Relaxed structures: La5GaSe4

In La5GaSe4, a fraction x of the La atoms was replaced by Y. Every composition used one cell of 10 atoms with 5 of these sites, and the atoms and the lattice relaxed.

La5GaSe4 (I4/m), relaxed in PBEsol (VASP):
{"group": "I4/m", "cell": {"a": 9.599, "c": 6.04}, "sites": [["Ga", "2b", 0, 0, 0.5], ["La", "2a", 0, 0, 0], ["La", "8h", 0.1, 0.6992, 0.5], ["Se", "8h", 0.1005, 0.6995, 0]]}
